Relaxed structures: Fe

Films of Fe with (111) faces were cut to different thicknesses. Each has the bulk's composition, and bare surfaces. The in-plane lattice was held at the bulk's, and all atoms relaxed.

The (111) surface of Fe (Fm-3m), 7.9 Å film, relaxed in PBEsol (Quantum ESPRESSO) (doubtful):
4
Lattice="2.4067 0 0 -1.2033 2.0842 0 0 0 18.8943" pbc="T T F"
Fe 1.203 0.695 6.561
Fe 0 1.389 8.435
Fe 0 0 10.459
Fe 1.203 0.695 12.333

The (111) surface of Fe (Fm-3m), 11.8 Å film, relaxed in PBEsol (Quantum ESPRESSO) (doubtful):
6
Lattice="2.4067 0 0 -1.2033 2.0842 0 0 0 22.8238" pbc="T T F"
Fe 1.203 0.695 6.56
Fe 0 1.389 8.443
Fe 0 0 10.429
Fe 1.203 0.695 12.395
Fe 0 1.389 14.381
Fe 0 0 16.264
